Relaxed structures: Sc2LiAgTe4

In Sc2LiAgTe4, every Li atom was replaced by Na or Cu. Each began in the structure of Sc2LiAgTe4, and the atoms and the lattice relaxed within its symmetry.

Sc2NaAgTe4 (Ima2), relaxed in PBEsol (VASP):
{"group": "Ima2", "cell": {"a": 9.862, "b": 10.149, "c": 8.495}, "sites": [["Ag", "4a", 0, 0, 0.4776], ["Na", "4a", 0, 0, 0.0517], ["Sc", "4b", 0.25, 0.2316, 0.5972], ["Sc", "4b", 0.25, 0.7498, 0.3904], ["Te", "4b", 0.25, 0.0473, 0.3327], ["Te", "4b", 0.25, 0.0559, 0.8664], ["Te", "8c", 0.0502, 0.7258, 0.142]]}

Sc2NaAgTe4 (Ima2), relaxed in r2SCAN (VASP):
{"group": "Ima2", "cell": {"a": 10.032, "b": 10.351, "c": 8.587}, "sites": [["Ag", "4a", 0, 0, 0.4806], ["Na", "4a", 0, 0, 0.0528], ["Sc", "4b", 0.25, 0.2343, 0.6036], ["Sc", "4b", 0.25, 0.7461, 0.384], ["Te", "4b", 0.25, 0.05, 0.3396], ["Te", "4b", 0.25, 0.0569, 0.8695], ["Te", "8c", 0.0524, 0.7291, 0.1349]]}

Sc2CuAgTe4 (Ima2), relaxed in PBEsol (VASP):
{"group": "Ima2", "cell": {"a": 9.279, "b": 9.297, "c": 9.146}, "sites": [["Ag", "4a", 0, 0, 0.5085], ["Cu", "4a", 0, 0, 0.9944], ["Sc", "4b", 0.25, 0.2488, 0.0911], ["Sc", "4b", 0.25, 0.7455, 0.9081], ["Te", "4b", 0.25, 0.0457, 0.8519], ["Te", "4b", 0.25, 0.0533, 0.3507], ["Te", "8c", 0.0496, 0.7349, 0.6477]]}

Sc2CuAgTe4 (Ima2), relaxed in r2SCAN (VASP):
{"group": "Ima2", "cell": {"a": 9.59, "b": 9.618, "c": 9.042}, "sites": [["Ag", "4a", 0, 0, 0.5121], ["Cu", "4a", 0, 0, 0.993], ["Sc", "4b", 0.25, 0.2461, 0.101], ["Sc", "4b", 0.25, 0.7462, 0.8974], ["Te", "4b", 0.25, 0.0461, 0.8563], ["Te", "4b", 0.25, 0.0531, 0.3615], ["Te", "8c", 0.0497, 0.7324, 0.6394]]}
